Relaxed structures: Li3NbO4

In Li3NbO4, every Nb atom was replaced by Ta or Bi. Each began in the structure of Li3NbO4, and the atoms and the lattice relaxed within its symmetry.

Li3NbO4 (I-43m), relaxed in LDA (GPAW):
{"group": "I-43m", "cell": {"a": 8.288}, "sites": [["Li", "24g", 0.1073, 0.3784, 0.3784], ["Nb", "8c", 0.1406, 0.1406, 0.1406], ["O", "8c", 0.1137, 0.1137, 0.8863], ["O", "24g", 0.1232, 0.1232, 0.3625]]}

Li3NbO4 (I-43m), relaxed in r2SCAN+rVV10 (VASP):
{"group": "I-43m", "cell": {"a": 8.36}, "sites": [["Li", "24g", 0.107, 0.3781, 0.3781], ["Nb", "8c", 0.1409, 0.1409, 0.1409], ["O", "8c", 0.1142, 0.1142, 0.8858], ["O", "24g", 0.1233, 0.1233, 0.3639]]}

Li3TaO4 (I-43m), relaxed in r2SCAN+rVV10 (VASP):
{"group": "I-43m", "cell": {"a": 8.379}, "sites": [["Li", "24g", 0.1036, 0.3784, 0.3784], ["O", "8c", 0.113, 0.113, 0.887], ["O", "24g", 0.1233, 0.1233, 0.3639], ["Ta", "8c", 0.1404, 0.1404, 0.1404]]}

Li3BiO4 (I-43m), relaxed in LDA (GPAW):
{"group": "I-43m", "cell": {"a": 8.588}, "sites": [["Bi", "8c", 0.141, 0.141, 0.141], ["Li", "24g", 0.0984, 0.3815, 0.3815], ["O", "8c", 0.1154, 0.1154, 0.8846], ["O", "24g", 0.1224, 0.1224, 0.372]]}

Li3BiO4 (I-43m), held on the lattice of Li3NbO4, relaxed in r2SCAN+rVV10 (VASP):
{"group": "I-43m", "cell": {"a": 8.365}, "sites": [["Bi", "8c", 0.1435, 0.1435, 0.1435], ["Li", "24g", 0.1012, 0.3824, 0.3824], ["O", "8c", 0.1194, 0.1194, 0.8806], ["O", "24g", 0.1206, 0.3762, 0.6238]]}
